Crystal record: Ba5SrO6 (C2/m)

The starting structure is a calculated one from the Alexandria database (agm003675414).

How was it computed?
Our DFT code relaxed the cell in HSE06, with our DFT code's soft PAW datasets, plane waves to 420 eV, Gaussian smearing of 0.02 eV. That geometry also served for the hybrid PBE0-1/3+SOC (our DFT code). A copy was also relaxed with r2SCAN (our DFT code) and the machine-learned potential SevenNet-0.

Computing times, on virtual CPUs of a shared AMD EPYC server
Method | k-points | One run
HSE06 (our DFT code) | 5×5×4 | 48 s on 4 CPUs
r2SCAN (our DFT code) | 5×5×4 | 72 s on 1 CPU
r2SCAN+D3(BJ)-ATM (our DFT code) | 5×5×4 | 39 s on 1 CPU
SCAN+rVV10 (VASP) | 5×5×4 | not given
PBE0-1/3+SOC (our DFT code) | 3×3×2 | 3.7 min on 2 CPUs
SevenNet-0 | n/a | under 1 s on 1 CPU
One run is the wall time to compute the 12-atom cell from scratch, at fixed geometry with those k-points, plus any analysis of its bands, orbitals and charges, which differs between methods.

PBE0-1/3 is a global hybrid on PBE, with a third of exact exchange in place of PBE0's quarter. PBE0-1/3 typically makes a semiconductor's gap 1.1 eV too wide.

Where are the atoms?
data_Ba5SrO6
_symmetry_space_group_name_H-M 'C2/m'
_symmetry_Int_Tables_number 12
_cell_length_a 6.703
_cell_length_b 11.613
_cell_length_c 6.693
_cell_angle_alpha 90
_cell_angle_beta 109.48
_cell_angle_gamma 90
loop_
_atom_site_label
_atom_site_fract_x
_atom_site_fract_y
_atom_site_fract_z
O1 0.7395 0 0.2546
O2 0.258 0.1605 0.2556
Sr1 0 0.5 0.5
Ba1 0 0 0
Ba2 0 0.3358 0
Ba3 0 0.1673 0.5

Ba has 6 O at 2.70 to 2.84 Å; Sr has 6 O at 2.65 Å.

What does the calculation predict?
Property | Method and value
Band gap (eV) | HSE06 gives 3.46, r2SCAN gives 2.52, PBE0-1/3+SOC gives 4.85
Formation energy (eV/atom) | HSE06 gives −2.579, r2SCAN gives −2.785, SevenNet-0 gives −2.582
Volume per atom (Å³) | HSE06 gives 20.46, r2SCAN gives 20.59, SevenNet-0 gives 21.31
Bulk modulus (GPa) | SevenNet-0 gives 67
Harmonic-mean hole mass (m_e) | HSE06 gives 0.98, r2SCAN gives 1.04

In HSE06 the gap is direct.

What is known of its stability?
At 0 K, SevenNet-0 finds no imaginary vibration at the zone centre.